Monoclinic ZrHfBr5Cl from first principles

This crystal was modelled from ZrTiCl6 (P-31m; itself made from ZrCl3 by substitution) by replacing Ti by Hf, then replacing 83.3% of the Cl by Br in an ordered pattern.

Method
We optimised the atoms and lattice with plane-wave rev-vdW-DF2 in VASP, keeping the symmetry.

Computing times, on virtual CPUs of a shared server
Method | k-points | One run
rev-vdW-DF2 (VASP) | 7×7×6 | 2.1 min on 6 CPUs
One run is the wall time to compute the 8-atom cell from scratch, at fixed geometry with those k-points, plus any analysis of its bands, orbitals and charges, which differs between methods.

The density of states is a broadened average over interpolated bands, and can be 20% or more from the value at the Fermi level itself. The orbitals' densities at the program's own Fermi level add up to more than the rev-vdW-DF2 density of states. Two such values in three are over 10% too low, and some by half. The formation energy's elemental references include the Br2 molecule. The k-mesh alone can make changes of about 3% in the density of states, so its trend here is hardly resolved. A review of the runs doubts the density of states, as the average over energy may be centred away from the program's own Fermi level.

Structure
The crystal is monoclinic, Cm (No. 8), with a = 6.613 Å, b = 11.648 Å, c = 6.116 Å, β = 90.3°. Its sites are Br 4b (0.164, 0.1648, 0.746), 4b (0.328, 0.3373, 0.254), 2a (0.330, 0, 0.257); Cl 2a (0.690, 0, 0.743); Hf 2a (0.998, 0, 0.501); Zr 2a (0.999, 0, 0.999).

Properties
Method | Formation energy (eV/atom) | Volume per atom (Å³) | Density of states within 0.4 eV of E_F (states/eV per atom)
rev-vdW-DF2 | −1.669 | 29.44 | 0.31

It has no band gap in rev-vdW-DF2, and the states at the Fermi level are mainly Zr d.